Relaxed structures: Ge2BiSb3Te8

In Ge2BiSb3Te8, every Sb atom was replaced by Sc or In. Each began in the structure of Ge2BiSb3Te8, and the atoms and the lattice relaxed within its symmetry.

Ge2BiSb3Te8 (Pm), relaxed in r2SCAN (VASP):
{"group": "Pm", "cell": {"a": 7.394, "b": 4.303, "c": 14.094, "beta": 101.24}, "sites": [["Bi", "1a", 0.1417, 0, 0.4496], ["Ge", "1a", 0.9995, 0, 0.0096], ["Ge", "1b", 0.5089, 0.5, 0.9906], ["Sb", "1a", 0.8357, 0, 0.5759], ["Sb", "1b", 0.3743, 0.5, 0.5912], ["Sb", "1b", 0.6401, 0.5, 0.4111], ["Te", "1a", 0.2868, 0, 0.8573], ["Te", "1a", 0.4239, 0, 0.2994], ["Te", "1a", 0.5666, 0, 0.7465], ["Te", "1a", 0.7094, 0, 0.1024], ["Te", "1b", 0.0628, 0.5, 0.6877], ["Te", "1b", 0.2148, 0.5, 0.1051], ["Te", "1b", 0.8028, 0.5, 0.8671], ["Te", "1b", 0.9327, 0.5, 0.3065]]}

Ge2BiSb3Te8 (Pm), relaxed in PBEsol (VASP):
{"group": "Pm", "cell": {"a": 7.362, "b": 4.26, "c": 13.306, "beta": 100.66}, "sites": [["Bi", "1a", 0.139, 0, 0.4268], ["Ge", "1a", 0.0015, 0, 0.0029], ["Ge", "1b", 0.4995, 0.5, 0.9972], ["Sb", "1a", 0.8518, 0, 0.5798], ["Sb", "1b", 0.3671, 0.5, 0.5836], ["Sb", "1b", 0.6409, 0.5, 0.4223], ["Te", "1a", 0.2909, 0, 0.8706], ["Te", "1a", 0.4328, 0, 0.289], ["Te", "1a", 0.5717, 0, 0.7228], ["Te", "1a", 0.7074, 0, 0.1154], ["Te", "1b", 0.0692, 0.5, 0.7109], ["Te", "1b", 0.2099, 0.5, 0.1194], ["Te", "1b", 0.795, 0.5, 0.8723], ["Te", "1b", 0.9233, 0.5, 0.2869]]}

Ge2BiSc3Te8 (Pm), relaxed in PBEsol (VASP):
{"group": "Pm", "cell": {"a": 7.082, "b": 4.149, "c": 14.655, "beta": 90.4}, "sites": [["Bi", "1a", 0.4793, 0, 0.5492], ["Ge", "1a", 0.9001, 0, 0.0119], ["Ge", "1b", 0.4013, 0.5, 0.0049], ["Sc", "1a", 0.8467, 0, 0.4264], ["Sc", "1b", 0.4041, 0.5, 0.4112], ["Sc", "1b", 0.602, 0.5, 0.6859], ["Te", "1a", 0.1875, 0, 0.3326], ["Te", "1a", 0.4615, 0, 0.8234], ["Te", "1a", 0.5653, 0, 0.1042], ["Te", "1a", 0.8803, 0, 0.6236], ["Te", "1b", 0.0693, 0.5, 0.1122], ["Te", "1b", 0.2095, 0.5, 0.7347], ["Te", "1b", 0.7295, 0.5, 0.3104], ["Te", "1b", 0.7636, 0.5, 0.8693]]}

Ge2BiIn3Te8 (Pm), unstable to distortion according to a learned potential, relaxed in PBEsol (VASP):
{"group": "Pm", "cell": {"a": 7.301, "b": 4.116, "c": 13.571, "beta": 95.79}, "sites": [["Bi", "1a", 0.1391, 0, 0.4234], ["Ge", "1a", 0.0046, 0, 0.0015], ["Ge", "1b", 0.5048, 0.5, 0.9978], ["In", "1a", 0.8426, 0, 0.578], ["In", "1b", 0.3658, 0.5, 0.5851], ["In", "1b", 0.6324, 0.5, 0.4226], ["Te", "1a", 0.3033, 0, 0.8835], ["Te", "1a", 0.4505, 0, 0.2923], ["Te", "1a", 0.548, 0, 0.7061], ["Te", "1a", 0.7104, 0, 0.1236], ["Te", "1b", 0.0429, 0.5, 0.6958], ["Te", "1b", 0.2084, 0.5, 0.1186], ["Te", "1b", 0.8076, 0.5, 0.8815], ["Te", "1b", 0.9396, 0.5, 0.2901]]}
